Computed properties of Ru2CuAl3 (P-3m1)

This crystal was built from Ru2RhAl3 (P-3m1; itself made from RuAl by substitution) by replacing Rh by Cu.

How was it computed?
The geometry is from PBEsol (420 eV cutoff) under symmetry constraints. Values from the machine-learned potential PET-OMAD-S follow a separate relaxation.

Computing times, on virtual CPUs of a shared Intel Xeon (Granite Rapids) server
Method | k-points | One run
PBEsol | 10×10×7 | 32 s on 1 CPU
PET-OMAD-S | n/a | under 1 s on 1 CPU
One run is the wall time to compute the 6-atom cell from scratch, at fixed geometry with those k-points, plus any analysis of its bands, orbitals and charges, which differs between methods.

The plasma energy is the unscreened one, from the bands' slopes on the Fermi surface, which was sampled on a fine grid of its own, and not on the k-mesh. It is not the plasmon's energy, which is shifted by transitions between bands. Among metals that have been measured, Drude fits to optical data mostly come within 10% of such values for simple and noble metals. They are up to about 40% lower for transition metals and their compounds, and lower still for strongly correlated ones. The mean over directions is a root mean square. The resistivity is only the part that phonons cause in a perfect, ordered crystal, by the Boltzmann equation with harmonic phonons and no thermal expansion. In tests, half of 39 compounds measured 1.2 to 2 times PBEsol's, in part from their defects. A third measured more, carbides often several times as much, and a few somewhat less. The mean over directions is the inverse of the mean conductivity, and is near a polycrystal's value.

Where are the atoms?
The crystal is trigonal (P-3m1). Its primitive cell in extended XYZ format, in Å:
6
Lattice="4.2043 0 0 -2.1021 3.641 0 0 0 5.0918" pbc="T T T"
Al 2.102 1.214 1.655
Al 0 2.427 3.437
Al 0 0 0
Ru 2.102 1.214 4.202
Ru 0 2.427 0.89
Cu 0 0 2.546

What does the calculation predict?
Property | Method and value
Formation energy (eV/atom) | PBEsol gives −0.544, PET-OMAD-S gives −0.548
Volume per atom (Å³) | PBEsol gives 12.99, PET-OMAD-S gives 12.93
Resistivity from phonons at 300 K (mean over directions), in μΩ cm | PBEsol gives 11.3
Drude plasma energy (mean over directions), in eV | PBEsol gives 5.00

It has no band gap in PBEsol.

What is known of its stability?
At 0 K, PBEsol finds no imaginary vibration in a supercell of 108 atoms.